CsNbOBrCl3 (P1)

This crystal was built from CsVOCl4 (C2) by replacing 25% of the Cl by Br in an ordered pattern, then replacing V by Nb.

Method
Our DFT code relaxed the cell in r2SCAN, with our DFT code's soft PAW datasets, plane waves to 500 eV, Gaussian smearing of 0.02 eV. That geometry also served for the hybrid DD-r2SCANH (our DFT code). A copy was also relaxed with PBEsol (our DFT code).

Computing times, on virtual CPUs of a shared AMD EPYC server
Method | k-points | One run
r2SCAN (our DFT code) | 5×5×4 | 2 min on 1 CPU
PBEsol (our DFT code) | 5×5×4 | 58 s on 1 CPU
TPSS (VASP) | 5×5×4 | not given
r2SCAN-L (VASP) | 5×5×4 | not given
DD-r2SCANH (our DFT code) | 3×3×2 | 87 s on 1 CPU
One run is the wall time to compute the 7-atom cell from scratch, at fixed geometry with those k-points, plus any analysis of its bands, orbitals and charges, which differs between methods. One run of DD-r2SCANH (our DFT code) leaves out the run for its permittivity.

The cell's proportions changed by 59% as it relaxed. The formation energy's elemental references include the Br2 molecule. DD-r2SCANH is a dielectric-dependent global hybrid on r2SCAN, whose share of exact exchange is 1/ε∞. By the cell's electronic permittivity in r2SCAN, 1/ε∞ is 31.2%.

Structure
The crystal is triclinic (P1). Its primitive cell in extended XYZ format, in Å:
7
Lattice="6.7333 -0.0203 -0.8942 4.9963 -0.6326 -4.5678 -2.4654 7.7151 -0.1193" pbc="T T T"
O 5.459 3.845 -1.039
Br 6.643 2.3 -3.659
Cl 2.652 4.697 -2.169
Cl 5.52 5.598 -3.659
Cl 3.644 1.49 -2.087
Nb 4.725 3.582 -2.597
Cs 4.138 7.624 -1.024

Properties
Property | r2SCAN | DD-r2SCANH | PBEsol
Band gap (eV) | 2.61 | 4.85 | 2.24
Formation energy (eV/atom) | −2.010 | n/a | −1.815
Volume per atom (Å³) | 29.21 | n/a | 28.56
Mean static permittivity | n/a | n/a | 6.2
Bulk modulus (GPa) | n/a | n/a | 8

In r2SCAN the gap is direct; the valence edge is mainly Br p; the conduction edge is mainly Nb d. The hybrid HSE06 in our DFT code has no result, as it relaxes the crystal to another structure.

Stability
At 0 K, r2SCAN finds no imaginary vibration at the zone centre, though the machine-learned potential PET-OMAD-S finds a vibration that is very soft or unstable.